Relaxed structures: NaI

Hydrostatic pressure was applied to NaI. The atoms and the lattice relaxed at each pressure.

NaI (Fm-3m), relaxed in PBEsol (VASP):
{"group": "Fm-3m", "cell": {"a": 6.392}, "sites": [["I", "4b", 0, 0, 0.5], ["Na", "4a", 0, 0, 0]]}

NaI (Fm-3m), at 0.5 GPa, relaxed in PBEsol (VASP):
{"group": "Fm-3m", "cell": {"a": 6.336}, "sites": [["I", "4b", 0, 0, 0.5], ["Na", "4a", 0, 0, 0]]}

NaI (Fm-3m), at 0.5 GPa, relaxed in PBE (SIESTA):
{"group": "Fm-3m", "cell": {"a": 6.468}, "sites": [["I", "4b", 0, 0, 0.5], ["Na", "4a", 0, 0, 0]]}

NaI (Fm-3m), at 1 GPa, relaxed in PBEsol (VASP):
{"group": "Fm-3m", "cell": {"a": 6.286}, "sites": [["I", "4b", 0, 0, 0.5], ["Na", "4a", 0, 0, 0]]}

NaI (Fm-3m), at 1 GPa, relaxed in PBE (SIESTA):
{"group": "Fm-3m", "cell": {"a": 6.411}, "sites": [["I", "4b", 0, 0, 0.5], ["Na", "4a", 0, 0, 0]]}

NaI (Fm-3m), at 1.5 GPa, relaxed in PBEsol (VASP):
{"group": "Fm-3m", "cell": {"a": 6.241}, "sites": [["I", "4b", 0, 0, 0.5], ["Na", "4a", 0, 0, 0]]}

NaI (Fm-3m), at 1.5 GPa, relaxed in PBE (SIESTA):
{"group": "Fm-3m", "cell": {"a": 6.361}, "sites": [["I", "4b", 0, 0, 0.5], ["Na", "4a", 0, 0, 0]]}

NaI (Fm-3m), at 2 GPa, relaxed in PBEsol (VASP):
{"group": "Fm-3m", "cell": {"a": 6.201}, "sites": [["I", "4b", 0, 0, 0.5], ["Na", "4a", 0, 0, 0]]}

NaI (Fm-3m), at 2 GPa, relaxed in PBE (Quantum ESPRESSO):
{"group": "Fm-3m", "cell": {"a": 6.312}, "sites": [["I", "4b", 0, 0, 0.5], ["Na", "4a", 0, 0, 0]]}
